Triclinic SrMn4As6 from first principles

The starting structure is that of SrPt4P6 (C2/c), with Pt replaced by Mn, and P replaced by As.

Method
VASP relaxed the atoms and the lattice in PBE, with PBE PAW potentials (Mn_pv, As, Sr_sv), a 520 eV cutoff, Gaussian smearing of 0.1 eV and 4×4×3 k-points along the computed cell's own vectors. The spins are collinear and spin–orbit coupling is left out, so no moment has an orbital part. An atom's moment is the part within a sphere round it, so the atoms' moments needn't add up to the cell's. In a test, such moments on V to Ni lay typically 0.2 to 0.4 μB from measured ordered moments. In a test, a search of spin orders like the one below ended with antiparallel spins for three in four known antiferromagnets, and with parallel ones for seven in eight ferromagnets.

Computing times, on virtual CPUs of a shared Intel Xeon server
Method | k-points | Work | Runs | Total CPU time
PBE (VASP) | 4×4×3 | 1 cell of 22 atoms, relaxed | 9 | 13 h
A total includes any relaxation, mostly from another method's geometry, and further runs for band edges, spin states, other properties or references, whose cells and meshes can differ.

The atoms moved far, or the cell changed much in shape, as it relaxed. So its bonds may not be those of the starting structure. The relaxed crystal lies within 0.1 Å of the higher symmetry C2/c. In a test of crystals so near a higher symmetry, about one in twenty had stopped over 1 meV per atom short of its minimum. The PBE formation energy is against the pure elements, each relaxed by the same method, and has no fitted corrections. In a test on known compounds, such values lay typically 0.05 eV per atom from measured enthalpies, and over 0.18 in one case of ten. It doesn't show whether the crystal is stable against other compounds.

Structure
The crystal is triclinic, P-1 (No. 2), with a = 6.214 Å, b = 6.223 Å, c = 10.916 Å, α = 82.2°, β = 82.0°, γ = 84.9°. These and the sites are of the conventional cell, and the computed one has 22 atoms.

Element | Site | Position | Spin moment in PBE (μB)
Mn | 2i | 0.2079, 0.5283, 0.2228 | 2.62
Mn | 2i | 0.5304, 0.2115, 0.7199 | 2.63
Mn | 1h | 1/2, 1/2, 1/2 | 2.75
Mn | 1e | 1/2, 1/2, 0 | 2.85
Mn | 1b | 0, 0, 1/2 | 2.81
Mn | 1a | 0, 0, 0 | −2.65
As | 2i | 0.2384, 0.1425, 0.3082 | −0.07
As | 2i | 0.1422, 0.2332, 0.8073 | −0.03
As | 2i | 0.1396, 0.3475, 0.0390 | −0.02
As | 2i | 0.3475, 0.1422, 0.5390 | −0.06
As | 2i | 0.3505, 0.8403, 0.0718 | −0.06
As | 2i | 0.1554, 0.6411, 0.4333 | −0.12
Sr | 2i | 0.7332, 0.2674, 0.2497 | 0.00

Results
Property | Method and value
Net spin moment of the 22-atom cell | PBE gives 16.04 μB
Formation energy | PBE gives −0.153 eV/atom
Volume | PBE gives 18.78 Å³ per atom

In PBE the state given has antiparallel spins that don't cancel, and no gap or one of under 0.1 eV. Its spins started with sizes of 4 μB on Mn. The crystal was first relaxed from a start with parallel spins, and two other patterns of signs were then tried at that geometry. The lower lay 5 meV per atom of Mn below the first state, so it was relaxed in its turn and is the one given. The first had parallel spins, with a net moment of 20.98 μB for this cell. So small a difference leaves the true order open. The relaxation kept the symmetry of the atoms and their starting spins. Any distortions of under 0.02 Å were then averaged out. The crystal started in the space group C2/c and ended in P-1. That change may belong to this one state at 0 K, and need not be seen in a sample.